Relaxed structures: CaSc2O4

In CaSc2O4, one Ca atom in 6 was replaced by Y or Cd. All runs used one cell of 42 atoms, in which the atoms and the lattice relaxed.

CaSc2O4 (Cmcm), relaxed in r2SCAN+rVV10:
{"group": "Cmcm", "cell": {"a": 3.104, "b": 10.252, "c": 10.33}, "sites": [["Ca", "4c", 0, 0.1124, 0.25], ["O", "4a", 0, 0, 0], ["O", "4c", 0, 0.4506, 0.25], ["O", "8f", 0, 0.2659, 0.6103], ["Sc", "8f", 0, 0.3664, 0.0723]]}

Y substituting for Ca in CaSc2O4 (Cmcm), 1 in 6, relaxed in r2SCAN:
{"group": "Amm2", "cell": {"a": 10.342, "b": 9.329, "c": 10.271}, "sites": [["Ca", "2a", 0, 0, 0.4486], ["Ca", "4d", 0, 0.1663, 0.9463], ["Ca", "4e", 0.5, 0.1628, 0.721], ["O", "2a", 0, 0, 0.7827], ["O", "2b", 0.5, 0, 0.8855], ["O", "4c", 0.1399, 0, 0.0666], ["O", "4c", 0.2565, 0, 0.3313], ["O", "4c", 0.3611, 0, 0.6001], ["O", "4d", 0, 0.1653, 0.2848], ["O", "4e", 0.5, 0.1627, 0.3777], ["O", "8f", 0.141, 0.1674, 0.5657], ["O", "8f", 0.2505, 0.1669, 0.8333], ["O", "8f", 0.3638, 0.1638, 0.1031], ["Sc", "4c", 0.1786, 0, 0.7004], ["Sc", "4c", 0.3191, 0, 0.9641], ["Sc", "8f", 0.1778, 0.1666, 0.2009], ["Sc", "8f", 0.3212, 0.1672, 0.4672], ["Y", "2b", 0.5, 0, 0.2178]]}

Y substituting for Ca in CaSc2O4 (Cmcm), 1 in 6, relaxed in PBEsol:
{"group": "Amm2", "cell": {"a": 10.282, "b": 9.279, "c": 10.217}, "sites": [["Ca", "2a", 0, 0, 0.4485], ["Ca", "4d", 0, 0.1663, 0.9461], ["Ca", "4e", 0.5, 0.1629, 0.7212], ["O", "2a", 0, 0, 0.783], ["O", "2b", 0.5, 0, 0.8853], ["O", "4c", 0.1394, 0, 0.0668], ["O", "4c", 0.2568, 0, 0.3311], ["O", "4c", 0.3616, 0, 0.5999], ["O", "4d", 0, 0.1653, 0.2851], ["O", "4e", 0.5, 0.1628, 0.3775], ["O", "8f", 0.1406, 0.1674, 0.5658], ["O", "8f", 0.2506, 0.1669, 0.8333], ["O", "8f", 0.3642, 0.1639, 0.1029], ["Sc", "4c", 0.1788, 0, 0.7004], ["Sc", "4c", 0.319, 0, 0.9641], ["Sc", "8f", 0.178, 0.1666, 0.201], ["Sc", "8f", 0.3212, 0.1671, 0.4672], ["Y", "2b", 0.5, 0, 0.2177]]}

Y substituting for Ca in CaSc2O4 (Cmcm), 1 in 6, relaxed in r2SCAN+rVV10:
{"group": "Amm2", "cell": {"a": 10.311, "b": 9.307, "c": 10.244}, "sites": [["Ca", "2a", 0, 0, 0.4489], ["Ca", "4d", 0, 0.1663, 0.9465], ["Ca", "4e", 0.5, 0.1628, 0.7209], ["O", "2a", 0, 0, 0.7828], ["O", "2b", 0.5, 0, 0.8856], ["O", "4c", 0.1396, 0, 0.0664], ["O", "4c", 0.2566, 0, 0.3312], ["O", "4c", 0.3614, 0, 0.6003], ["O", "4d", 0, 0.1653, 0.2849], ["O", "4e", 0.5, 0.1629, 0.3779], ["O", "8f", 0.1407, 0.1674, 0.5654], ["O", "8f", 0.2506, 0.1669, 0.8333], ["O", "8f", 0.364, 0.1639, 0.1032], ["Sc", "4c", 0.1786, 0, 0.7004], ["Sc", "4c", 0.319, 0, 0.964], ["Sc", "8f", 0.1778, 0.1666, 0.201], ["Sc", "8f", 0.3212, 0.1672, 0.4672], ["Y", "2b", 0.5, 0, 0.2178]]}

Cd substituting for Ca in CaSc2O4 (Cmcm), 1 in 6, relaxed in r2SCAN:
{"group": "Amm2", "cell": {"a": 10.378, "b": 9.32, "c": 10.265}, "sites": [["Ca", "2a", 0, 0, 0.4449], ["Ca", "4d", 0, 0.1664, 0.9461], ["Ca", "4e", 0.5, 0.1686, 0.7204], ["Cd", "2b", 0.5, 0, 0.2193], ["O", "2a", 0, 0, 0.784], ["O", "2b", 0.5, 0, 0.8814], ["O", "4c", 0.1406, 0, 0.0678], ["O", "4c", 0.2436, 0, 0.336], ["O", "4c", 0.3597, 0, 0.5986], ["O", "4d", 0, 0.1679, 0.2835], ["O", "4e", 0.5, 0.164, 0.3809], ["O", "8f", 0.1401, 0.167, 0.5679], ["O", "8f", 0.2504, 0.1668, 0.8336], ["O", "8f", 0.3602, 0.1676, 0.0988], ["Sc", "4c", 0.1778, 0, 0.7003], ["Sc", "4c", 0.3243, 0, 0.9682], ["Sc", "8f", 0.1771, 0.1666, 0.2001], ["Sc", "8f", 0.3214, 0.1657, 0.4663]]}

Cd substituting for Ca in CaSc2O4 (Cmcm), 1 in 6, relaxed in PBEsol:
{"group": "Amm2", "cell": {"a": 10.326, "b": 9.275, "c": 10.211}, "sites": [["Ca", "2a", 0, 0, 0.4445], ["Ca", "4d", 0, 0.1664, 0.9459], ["Ca", "4e", 0.5, 0.1688, 0.7205], ["Cd", "2b", 0.5, 0, 0.2191], ["O", "2a", 0, 0, 0.7844], ["O", "2b", 0.5, 0, 0.8809], ["O", "4c", 0.1403, 0, 0.0679], ["O", "4c", 0.2427, 0, 0.3363], ["O", "4c", 0.36, 0, 0.5984], ["O", "4d", 0, 0.168, 0.2839], ["O", "4e", 0.5, 0.164, 0.3806], ["O", "8f", 0.1397, 0.167, 0.5681], ["O", "8f", 0.2503, 0.1668, 0.8336], ["O", "8f", 0.3603, 0.168, 0.0986], ["Sc", "4c", 0.178, 0, 0.7003], ["Sc", "4c", 0.3243, 0, 0.9683], ["Sc", "8f", 0.1771, 0.1667, 0.2002], ["Sc", "8f", 0.3211, 0.1656, 0.4663]]}

Cd substituting for Ca in CaSc2O4 (Cmcm), 1 in 6, relaxed in r2SCAN+rVV10:
{"group": "Amm2", "cell": {"a": 10.343, "b": 9.297, "c": 10.239}, "sites": [["Ca", "2a", 0, 0, 0.4451], ["Ca", "4d", 0, 0.1665, 0.9463], ["Ca", "4e", 0.5, 0.1686, 0.7202], ["Cd", "2b", 0.5, 0, 0.2188], ["O", "2a", 0, 0, 0.7841], ["O", "2b", 0.5, 0, 0.8814], ["O", "4c", 0.1403, 0, 0.0675], ["O", "4c", 0.2435, 0, 0.336], ["O", "4c", 0.3601, 0, 0.5988], ["O", "4d", 0, 0.1679, 0.2836], ["O", "4e", 0.5, 0.1639, 0.3808], ["O", "8f", 0.1398, 0.1669, 0.5677], ["O", "8f", 0.2505, 0.1668, 0.8336], ["O", "8f", 0.3605, 0.1676, 0.0991], ["Sc", "4c", 0.1779, 0, 0.7003], ["Sc", "4c", 0.3242, 0, 0.9681], ["Sc", "8f", 0.1771, 0.1667, 0.2002], ["Sc", "8f", 0.3214, 0.1657, 0.4663]]}
